Cr2MnB2 (P4/mbm)

Cr2MnB2 was derived from W2MnB2 (P4/mbm) by replacing W by Cr.

How was it computed?
The geometry is from PBEsol (VASP, 520 eV cutoff) under symmetry constraints. Values from the machine-learned potential MACE-MPA-0 follow a separate relaxation.

Computing times, on virtual CPUs of a shared server
Method | k-points | One run
PBEsol (VASP) | 6×6×10 | 2.9 min on 4 CPUs
MACE-MPA-0 | n/a | under 1 s on 1 CPU
One run is the wall time to compute the 10-atom cell from scratch, at fixed geometry with those k-points, plus any analysis of its bands, orbitals and charges, which differs between methods.

The density of states is a broadened average over interpolated bands, and can be 20% or more from the value at the Fermi level itself. The formation energy's elemental references include antiferromagnetic fcc Mn. Bulk Cr2MnB2 was computed with parallel spins. At its relaxed geometry under PBEsol, one antiparallel start ends about 20 meV per magnetic atom lower, so the moment, gap and stability given are not the ground state's.

Where are the atoms?
The crystal is tetragonal (P4/mbm). Its primitive cell in fractional coordinates:
a, b, c = 5.48, 5.48, 2.844 Å; α, β, γ = 90°, 90°, 90°
B 0.6168 0.1168 0
B 0.3832 0.8832 0
B 0.8832 0.6168 0
B 0.1168 0.3832 0
Mn 0.5 0.5 0
Mn 0 0 0
Cr 0.6741 0.8259 0.5
Cr 0.3259 0.1741 0.5
Cr 0.1741 0.6741 0.5
Cr 0.8259 0.3259 0.5

What does the calculation predict?
Property | PBEsol | MACE-MPA-0
Formation energy (eV/atom) | −0.492 | −0.466
Spin moment per atom (μB) | 0.18 | n/a
Volume per atom (Å³) | 8.54 | 8.83
Bulk modulus (GPa) | n/a | 266
Density of states at E_F (states/eV per atom) | 0.86 | n/a

It has no band gap in PBEsol, and the states at the Fermi level are mainly Cr d and Mn d.

What is known of its stability?
At 0 K, MACE-MPA-0 finds no imaginary vibration in a supercell of 80 atoms.